Relaxed structures: ZrSnO4

In ZrSnO4, every Sn atom was replaced by Ti or Hf. Each began in the structure of ZrSnO4, and the atoms and the lattice relaxed within its symmetry.

ZrSnO4 (C2), relaxed in PBEsol (VASP):
{"group": "C2", "cell": {"a": 10.369, "b": 5.82, "c": 10.027, "beta": 92.4}, "sites": [["O", "2a", 0, 0.4878, 0], ["O", "2b", 0, 0.7182, 0.5], ["O", "4c", 0.1678, 0.4602, 0.7344], ["O", "4c", 0.2041, 0.0912, 0.9759], ["O", "4c", 0.212, 0.3475, 0.4308], ["Sn", "4c", 0.1675, 0.5889, 0.5568], ["Zr", "4c", 0.1653, 0.4091, 0.927]]}

ZrSnO4 (C2), relaxed in PBE (CP2K):
{"group": "C2", "cell": {"a": 10.506, "b": 5.946, "c": 10.191, "beta": 91.93}, "sites": [["O", "2a", 0, 0.4916, 0], ["O", "2b", 0, 0.7024, 0.5], ["O", "4c", 0.1669, 0.461, 0.7353], ["O", "4c", 0.2084, 0.11, 0.9801], ["O", "4c", 0.213, 0.3349, 0.4344], ["Sn", "4c", 0.1674, 0.5777, 0.5568], ["Zr", "4c", 0.1655, 0.4193, 0.9272]]}

ZrTiO4 (C2), relaxed in PBEsol (VASP):
{"group": "C2", "cell": {"a": 10.352, "b": 5.976, "c": 10.123, "beta": 90.04}, "sites": [["O", "2a", 0, 0.5881, 0], ["O", "2b", 0, 0.5006, 0.5], ["O", "4c", 0.1668, 0.5007, 0.734], ["O", "4c", 0.2054, 0.2042, 0.9993], ["O", "4c", 0.25, 0.7507, 0.5], ["Ti", "4c", 0.1667, 0.5007, 0.5562], ["Zr", "4c", 0.1667, 0.4993, 0.928]]}

ZrTiO4 (C2), relaxed in PBE (CP2K):
{"group": "C2", "cell": {"a": 10.458, "b": 6.037, "c": 10.207, "beta": 90.0}, "sites": [["O", "2a", 0, 0.5839, 0], ["O", "2b", 0, 0.4999, 0.5], ["O", "4c", 0.1666, 0.5001, 0.7331], ["O", "4c", 0.2081, 0.2081, 0], ["O", "4c", 0.25, 0.7499, 0.4999], ["Ti", "4c", 0.1667, 0.4999, 0.5556], ["Zr", "4c", 0.1667, 0.5001, 0.9272]]}

ZrHfO4 (C2), relaxed in PBEsol (VASP):
{"group": "C2", "cell": {"a": 11.002, "b": 6.35, "c": 10.369, "beta": 90.0}, "sites": [["Hf", "4c", 0.1666, 0.4959, 0.4396], ["O", "2a", 0, 0.5081, 0], ["O", "2b", 0, 0.4953, 0.5], ["O", "4c", 0.1666, 0.4987, 0.2531], ["O", "4c", 0.2489, 0.2546, 0.9975], ["O", "4c", 0.25, 0.2451, 0.4989], ["Zr", "4c", 0.1667, 0.504, 0.0644]]}

ZrHfO4 (C2), relaxed in PBE (CP2K):
{"group": "C2", "cell": {"a": 11.047, "b": 6.379, "c": 10.425, "beta": 90.01}, "sites": [["Hf", "4c", 0.1667, 0.497, 0.4407], ["O", "2a", 0, 0.5071, 0], ["O", "2b", 0, 0.4966, 0.5], ["O", "4c", 0.1667, 0.4992, 0.2552], ["O", "4c", 0.2486, 0.2527, 0.9983], ["O", "4c", 0.25, 0.2464, 0.4993], ["Zr", "4c", 0.1667, 0.5029, 0.0658]]}

ZrTiO4 (C2), held on the lattice of ZrSnO4, relaxed in PBEsol (VASP):
{"group": "C2", "cell": {"a": 10.369, "b": 5.82, "c": 10.027, "beta": 92.39}, "sites": [["O", "2a", 0, 0.5279, 0], ["O", "2b", 0, 0.5706, 0.5], ["O", "4c", 0.172, 0.5048, 0.7353], ["O", "4c", 0.2035, 0.1305, 0.9744], ["O", "4c", 0.247, 0.3145, 0.4782], ["Ti", "4c", 0.1676, 0.5516, 0.5578], ["Zr", "4c", 0.1659, 0.4494, 0.928]]}
